Crystal record: SrCaSnGeSe4 (P-1)

This crystal was derived from SrCaSn2Se4 (P2/m) by replacing 50% of the Sn by Ge in an ordered pattern, then rearranging the Ca and Ge atoms into a pattern of space group P-1.

How was it computed?
The DFT code relaxed the cell in HSE06, with the DFT code's soft PAW datasets, plane waves to 420 eV, Gaussian smearing of 0.02 eV. A copy was also relaxed with r2SCAN.

Computing times, on virtual CPUs of a shared AMD EPYC server
Method | k-points | One run
HSE06 | 3×3×2 | 1.8 min on 6 CPUs
r2SCAN | 3×3×2 | 2.4 min on 2 CPUs
r2SCAN+rVV10 | 3×3×2 | 55 s on 4 CPUs
HISS | 2×2×1 | 84 s on 2 CPUs
One run is the wall time to compute the 24-atom cell from scratch, at fixed geometry with those k-points, plus any analysis of its bands, orbitals and charges, which differs between methods.

A machine-learned potential finds that this structure, once disturbed, distorts and gains at least 22 meV per atom.

Where are the atoms?
Triclinic, P-1 (No. 2), with a = 8.488 Å, b = 8.609 Å, c = 11.252 Å, α = 68.1°, β = 79.5°, γ = 60.8°
Ca 2i (0.831, 0.491, 0.1735), 1f (1/2, 0, 1/2)
Ge 1h (1/2, 1/2, 1/2), 2i (0.131, 0.078, 0.8197)
Se 2i (0.651, 0.265, 0.3467), 2i (0.326, 0.256, 0.6658), 2i (0.005, 0.257, 0.9794), 2i (0.513, 0.734, 0.0059), 2i (0.169, 0.250, 0.3329), 2i (0.162, 0.745, 0.3311)
Sr 2i (0.332, 0.000, 0.1611), 1b (0, 0, 1/2)
Sn 2i (0.352, 0.485, 0.1660), 1g (0, 1/2, 1/2)

What is known of its stability?
At 0 K, the machine-learned potential PET-OMAD-S finds it unstable, with imaginary vibration at the zone centre (down to 71i cm⁻¹). In HSE06 another ordering, of space group P1, lies 8 meV/atom lower.

What does the calculation predict?
Band gap (eV): HSE06 gives 1.36, r2SCAN gives 1.02
Formation energy (eV/atom): HSE06 gives −1.188, r2SCAN gives −1.244
Volume per atom (Å³): HSE06 gives 27.74, r2SCAN gives 27.78

In HSE06 the gap is indirect.